Tetragonal HfVN2 from first principles

This crystal was modelled from HfZrN2 (I41/amd; itself made from HfN by substitution) by replacing Zr by V.

The DFT code relaxed the cell in r2SCAN, with the DFT code's soft PAW datasets, plane waves to 500 eV, Gaussian smearing of 0.1 eV. A copy was also relaxed with PBEsol and the machine-learned potential SevenNet-0.

Computing times, on virtual CPUs of a shared AMD EPYC server
Method | k-points | One run
r2SCAN | 10×10×10 | 83 s on 2 CPUs
PBEsol | 10×10×10 | 74 s on 1 CPU
r2SCAN+rVV10 | 10×10×10 | 93 s on 2 CPUs
SevenNet-0 | n/a | under 1 s on 1 CPU
PBEsol+DMFT (w2dynamics) | 12×12×12 | not given
One run is the wall time to compute the 8-atom cell from scratch, at fixed geometry with those k-points, plus any analysis of its bands, orbitals and charges, which differs between methods. DMFT's k-points and times are for primitive cells, which can have fewer atoms, and one run covers its bands and all the iterations of its loop.

A machine-learned potential finds that this structure, once disturbed, distorts and gains at least 11 meV per atom. r2SCAN tends to overstate a metal's moments. Bulk HfVN2 was computed with parallel spins. At its relaxed geometry under PBEsol, the lower of two antiparallel starts ends about 60 meV per magnetic atom lower, so the moment, gap and stability given are not the ground state's. That test may not hold for r2SCAN, which finds much larger moments.

Property | r2SCAN | PBEsol | SevenNet-0
Formation energy (eV/atom) | −1.575 | −1.443 | −1.370
Spin moment per atom (μB) | 0.57 | 0.25 | n/a
Volume per atom (Å³) | 10.67 | 10.14 | 10.50
Bulk modulus (GPa) | n/a | n/a | 278

It has no band gap in r2SCAN, and the states at the Fermi level are mainly V d. The hybrid HSE06 in a DFT program has no result, as its electronic state failed the program's own checks. Dynamical mean-field theory (PBEsol+DMFT in w2dynamics; U = 5.8 eV and J = 0.64 eV on V d; a static U of 6 eV on N p) describes the paramagnet at 600 K. Such results depend on U and J, and some true Mott insulators stay metals. The paramagnet is a bad metal, in which d electrons of V scatter too strongly to form quasiparticles, so it has no mass enhancement. It has unscreened d moments of up to 2.4 μB.

At 0 K, PBEsol finds it unstable in this magnetic order.

The crystal is tetragonal (I41/amd). Its primitive cell in extended XYZ format, in Å:
8
Lattice="-2.2071 2.2071 4.3796 2.2071 -2.2071 4.3796 2.2071 2.2071 -4.3796" pbc="T T T"
N 0 2.207 4.365
N 0 0 2.175
N 0 2.207 0.015
N 0 0 6.584
V 0 2.207 2.19
V 0 0 0
Hf 2.207 0 2.19
Hf 0 0 4.38